Cubic K2PbIF6 from first principles

This crystal was modelled from Cs2PbClF6 (Fm-3m) by replacing Cs by K, then replacing Cl by I.

We optimised the atoms and lattice with plane-wave r2SCAN in VASP, keeping the symmetry. For comparison we relaxed it with PBEsol (VASP) and the machine-learned potential PET-MAD-S 1.6.

Computing times, on virtual CPUs of a shared Intel Xeon server
Method | k-points | One run
r2SCAN (VASP) | 6×6×6 | not given
r2SCAN (GPAW) | 6×6×6 | 1.8 min on 8 CPUs
PBEsol (VASP) | 6×6×6 | not given
LAK (VASP) | 6×6×6 | not given
PET-MAD-S 1.6 | n/a | under 1 s on 1 CPU
One run is the wall time to compute the 10-atom cell from scratch, at fixed geometry with those k-points, plus any analysis of its bands, orbitals and charges, which differs between methods.

A machine-learned potential finds that this structure, once disturbed, distorts and gains at least 189 meV per atom. The formation energy's elemental references include the I2 molecule. The density of states is a broadened average over interpolated bands, and can be 20% or more from the value at the Fermi level itself. The k-mesh alone can make changes of about 3% in the density of states, so its trend here is hardly resolved.

Cubic, Fm-3m (No. 225), with a = 9.896 Å
F 24e (0, 0, 0.288)
I 4a (0, 0, 0)
K 8c (1/4, 1/4, 1/4)
Pb 4b (0, 0, 1/2)

At 0 K, PET-MAD-S 1.6 finds it unstable, with imaginary vibration at the zone centre (down to 107i cm⁻¹).

Property | Method and value
Formation energy (eV/atom) | r2SCAN gives −2.059, PBEsol gives −1.933, PET-MAD-S 1.6 gives −2.075
Volume per atom (Å³) | r2SCAN gives 24.23, PBEsol gives 22.95, PET-MAD-S 1.6 gives 24.49
Density of states at E_F (states/eV per atom) | r2SCAN gives 0.88, PBEsol gives 0.77

It has no band gap in r2SCAN, and the states at the Fermi level are mainly I p and F p.